Relaxed structures: ZnSnO3

In ZnSnO3, one Zn atom in 8 was replaced by Sc, Zr or Ta. All runs used one cell of 40 atoms, in which the atoms and the lattice relaxed.

Sc substituting for Zn in ZnSnO3 (R-3), 1 in 8, relaxed in r2SCAN:
{"group": "R3", "cell": {"a": 10.661, "c": 14.156}, "sites": [["O", "9b", 0.0005, 0.8518, 0.7472], ["O", "9b", 0.0046, 0.3499, 0.7478], ["O", "9b", 0.0135, 0.8288, 0.0829], ["O", "9b", 0.0183, 0.6808, 0.5866], ["O", "9b", 0.0188, 0.1843, 0.5838], ["O", "9b", 0.1536, 0.0042, 0.2527], ["O", "9b", 0.1658, 0.4875, 0.587], ["O", "9b", 0.1723, 0.6854, 0.0826], ["Sc", "3a", 0, 0, 0.8557], ["Sn", "3a", 0, 0, 0.3496], ["Sn", "3a", 0, 0, 0.6402], ["Sn", "9b", 0.0005, 0.5011, 0.3512], ["Sn", "9b", 0.167, 0.8327, 0.985], ["Zn", "3a", 0, 0, 0.1354], ["Zn", "9b", 0.0034, 0.503, 0.8657], ["Zn", "9b", 0.0065, 0.5026, 0.1338]]}

Sc substituting for Zn in ZnSnO3 (R-3), 1 in 8, relaxed in PBEsol:
{"group": "R3", "cell": {"a": 10.67, "c": 14.128}, "sites": [["O", "9b", 0.004, 0.35, 0.7486], ["O", "9b", 0.014, 0.8292, 0.0836], ["O", "9b", 0.0186, 0.6817, 0.5857], ["O", "9b", 0.0187, 0.1848, 0.5832], ["O", "9b", 0.148, 0.148, 0.7478], ["O", "9b", 0.153, 0.0037, 0.252], ["O", "9b", 0.1665, 0.4878, 0.5866], ["O", "9b", 0.1716, 0.6853, 0.0831], ["Sc", "3a", 0, 0, 0.8559], ["Sn", "3a", 0, 0, 0.3501], ["Sn", "3a", 0, 0, 0.6399], ["Sn", "9b", 0.0006, 0.501, 0.3518], ["Sn", "9b", 0.1669, 0.8326, 0.9844], ["Zn", "3a", 0, 0, 0.1354], ["Zn", "9b", 0.0032, 0.5028, 0.8658], ["Zn", "9b", 0.006, 0.5025, 0.1337]]}

Sc substituting for Zn in ZnSnO3 (R-3), 1 in 8, relaxed in r2SCAN+rVV10:
{"group": "R3", "cell": {"a": 10.638, "c": 14.082}, "sites": [["O", "9b", 0.0001, 0.8517, 0.7473], ["O", "9b", 0.0043, 0.35, 0.7482], ["O", "9b", 0.0138, 0.8291, 0.0831], ["O", "9b", 0.0185, 0.6812, 0.5861], ["O", "9b", 0.0187, 0.1845, 0.5837], ["O", "9b", 0.1532, 0.0039, 0.2524], ["O", "9b", 0.1657, 0.4871, 0.5868], ["O", "9b", 0.1719, 0.6854, 0.0828], ["Sc", "3a", 0, 0, 0.8559], ["Sn", "3a", 0, 0, 0.3501], ["Sn", "3a", 0, 0, 0.6398], ["Sn", "9b", 0.0005, 0.5011, 0.3517], ["Sn", "9b", 0.167, 0.8326, 0.9845], ["Zn", "3a", 0, 0, 0.1357], ["Zn", "9b", 0.0032, 0.5028, 0.8656], ["Zn", "9b", 0.0062, 0.5025, 0.1341]]}

Zr substituting for Zn in ZnSnO3 (R-3), 1 in 8, relaxed in r2SCAN:
{"group": "R3", "cell": {"a": 10.7, "c": 14.32}, "sites": [["O", "9b", 0.0007, 0.6581, 0.2612], ["O", "9b", 0.0022, 0.84, 0.7588], ["O", "9b", 0.0071, 0.3248, 0.0785], ["O", "9b", 0.0135, 0.8265, 0.086], ["O", "9b", 0.0275, 0.2152, 0.5747], ["O", "9b", 0.1566, 0.0104, 0.2533], ["O", "9b", 0.1645, 0.0066, 0.9281], ["O", "9b", 0.1759, 0.1537, 0.4174], ["Sn", "3a", 0, 0, 0.3447], ["Sn", "3a", 0, 0, 0.5993], ["Sn", "9b", 0.001, 0.4993, 0.6555], ["Sn", "9b", 0.0032, 0.5053, 0.3499], ["Zn", "3a", 0, 0, 0.1262], ["Zn", "9b", 0.0116, 0.505, 0.8682], ["Zn", "9b", 0.0117, 0.5039, 0.1302], ["Zr", "3a", 0, 0, 0.8446]]}

Zr substituting for Zn in ZnSnO3 (R-3), 1 in 8, relaxed in PBEsol:
{"group": "R3", "cell": {"a": 10.708, "c": 14.279}, "sites": [["O", "9b", 0.0002, 0.6569, 0.2596], ["O", "9b", 0.0009, 0.841, 0.7577], ["O", "9b", 0.0076, 0.3253, 0.0793], ["O", "9b", 0.0139, 0.827, 0.0866], ["O", "9b", 0.0272, 0.2135, 0.5745], ["O", "9b", 0.1557, 0.0095, 0.2526], ["O", "9b", 0.1647, 0.0071, 0.9272], ["O", "9b", 0.177, 0.1547, 0.4181], ["Sn", "3a", 0, 0, 0.3458], ["Sn", "3a", 0, 0, 0.6033], ["Sn", "9b", 0.0008, 0.4992, 0.6549], ["Sn", "9b", 0.0029, 0.5051, 0.3503], ["Zn", "3a", 0, 0, 0.1276], ["Zn", "9b", 0.0107, 0.5048, 0.8682], ["Zn", "9b", 0.0113, 0.5042, 0.1303], ["Zr", "3a", 0, 0, 0.8451]]}

Zr substituting for Zn in ZnSnO3 (R-3), 1 in 8, relaxed in r2SCAN+rVV10:
{"group": "R3", "cell": {"a": 10.68, "c": 14.225}, "sites": [["O", "9b", 0.0002, 0.6571, 0.2601], ["O", "9b", 0.0015, 0.84, 0.7579], ["O", "9b", 0.0078, 0.3248, 0.0793], ["O", "9b", 0.0135, 0.8266, 0.0863], ["O", "9b", 0.0268, 0.2155, 0.5755], ["O", "9b", 0.1562, 0.0104, 0.2529], ["O", "9b", 0.1648, 0.0068, 0.9276], ["O", "9b", 0.1761, 0.1541, 0.4178], ["Sn", "3a", 0, 0, 0.3453], ["Sn", "3a", 0, 0, 0.5982], ["Sn", "9b", 0.0009, 0.4994, 0.655], ["Sn", "9b", 0.0029, 0.5049, 0.3504], ["Zn", "3a", 0, 0, 0.1275], ["Zn", "9b", 0.0113, 0.5036, 0.1307], ["Zn", "9b", 0.0113, 0.5051, 0.868], ["Zr", "3a", 0, 0, 0.8443]]}

Ta substituting for Zn in ZnSnO3 (R-3), 1 in 8, relaxed in r2SCAN:
{"group": "R3", "cell": {"a": 10.723, "c": 14.305}, "sites": [["O", "9b", 0.0059, 0.66, 0.2629], ["O", "9b", 0.0087, 0.3225, 0.0782], ["O", "9b", 0.0108, 0.8244, 0.0855], ["O", "9b", 0.0281, 0.2227, 0.5765], ["O", "9b", 0.1536, 0.0009, 0.9234], ["O", "9b", 0.1546, 0.1519, 0.7629], ["O", "9b", 0.1585, 0.0139, 0.2526], ["O", "9b", 0.174, 0.1539, 0.4186], ["Sn", "3a", 0, 0, 0.3429], ["Sn", "3a", 0, 0, 0.5799], ["Sn", "9b", 0.0022, 0.5024, 0.6552], ["Sn", "9b", 0.0105, 0.51, 0.3533], ["Ta", "3a", 0, 0, 0.8472], ["Zn", "3a", 0, 0, 0.1246], ["Zn", "9b", 0.0121, 0.5014, 0.1306], ["Zn", "9b", 0.0145, 0.505, 0.8689]]}

Ta substituting for Zn in ZnSnO3 (R-3), 1 in 8, relaxed in PBEsol:
{"group": "R3", "cell": {"a": 10.733, "c": 14.261}, "sites": [["O", "9b", 0.0054, 0.6593, 0.2616], ["O", "9b", 0.009, 0.3231, 0.0791], ["O", "9b", 0.0116, 0.8251, 0.0862], ["O", "9b", 0.0281, 0.2225, 0.576], ["O", "9b", 0.1537, 0.0017, 0.9233], ["O", "9b", 0.1545, 0.1508, 0.7622], ["O", "9b", 0.1577, 0.0132, 0.2518], ["O", "9b", 0.1749, 0.1542, 0.4196], ["Sn", "3a", 0, 0, 0.3438], ["Sn", "3a", 0, 0, 0.582], ["Sn", "9b", 0.002, 0.5021, 0.6548], ["Sn", "9b", 0.0098, 0.5097, 0.3535], ["Ta", "3a", 0, 0, 0.8469], ["Zn", "3a", 0, 0, 0.1253], ["Zn", "9b", 0.012, 0.502, 0.1303], ["Zn", "9b", 0.0138, 0.5047, 0.8689]]}

Ta substituting for Zn in ZnSnO3 (R-3), 1 in 8, relaxed in r2SCAN+rVV10:
{"group": "R3", "cell": {"a": 10.701, "c": 14.209}, "sites": [["O", "9b", 0.0052, 0.6586, 0.2617], ["O", "9b", 0.0095, 0.323, 0.0789], ["O", "9b", 0.0113, 0.8248, 0.0857], ["O", "9b", 0.0272, 0.2222, 0.5771], ["O", "9b", 0.1544, 0.1518, 0.7622], ["O", "9b", 0.1546, 0.0022, 0.9235], ["O", "9b", 0.1579, 0.0135, 0.2519], ["O", "9b", 0.1747, 0.1545, 0.4187], ["Sn", "3a", 0, 0, 0.3437], ["Sn", "3a", 0, 0, 0.5821], ["Sn", "9b", 0.0019, 0.5023, 0.6545], ["Sn", "9b", 0.0093, 0.509, 0.3535], ["Ta", "3a", 0, 0, 0.8467], ["Zn", "3a", 0, 0, 0.1261], ["Zn", "9b", 0.012, 0.5016, 0.131], ["Zn", "9b", 0.0139, 0.505, 0.8683]]}
